Zr2Ta2CN3 (Imm2)

This crystal was built from Zr2Mo2CN3 (Imm2; itself made from MoN by substitution) by replacing Mo by Ta.

Structure relaxed by PBEsol in the program VASP. Also run on that structure: the hybrid HSE06 (VASP). Relaxed separately: the machine-learned potential SevenNet-l3i5.

Computing times, on virtual CPUs of a shared Intel Xeon server
Method | k-points | One run
PBEsol (VASP) | 13×13×13 | 2.6 min on 4 CPUs
r2SCAN (VASP) | 13×13×13 | 5.8 min on 4 CPUs
r2SCAN-L (VASP) | 13×13×13 | 4.6 min on 4 CPUs
HSE06 (VASP) | 10×10×10 | 2.8 h on 16 CPUs
SevenNet-l3i5 | n/a | under 1 s on 1 CPU
One run is the wall time to compute the 8-atom cell from scratch, at fixed geometry with those k-points, plus any analysis of its bands, orbitals and charges, which differs between methods. HSE06 (VASP) takes its exact exchange from every second k-point along each axis.

The formation energy's elemental references include diamond-cubic C. HSE06 tends to make a metal's bands too wide and its moments too large, so a GGA is often nearer to measurement. The density of states is a broadened average over interpolated bands, and can be 20% or more from the value at the Fermi level itself.

Property | PBEsol | HSE06 | SevenNet-l3i5
Formation energy (eV/atom) | −1.050 | n/a | −0.924
Volume per atom (Å³) | 11.70 | n/a | 12.19
Bulk modulus (GPa) | n/a | n/a | 215
Density of states at E_F (states/eV per atom) | 0.46 | 0.32 | n/a

It has no band gap in PBEsol, and the states at the Fermi level are mainly Ta d and Zr d. It has none in HSE06 either.

At 0 K, SevenNet-l3i5 finds no imaginary vibration in a supercell of 32 atoms.

Orthorhombic, Imm2 (No. 44), with a = 3.062 Å, b = 11.386 Å, c = 5.371 Å
C 2a (0, 0, 0.314)
N 4d (0, 0.2553, 0.666), 2b (0, 1/2, 0.346)
Zr 4d (0, 0.3740, 0.999)
Ta 4d (0, 0.1231, 0.005)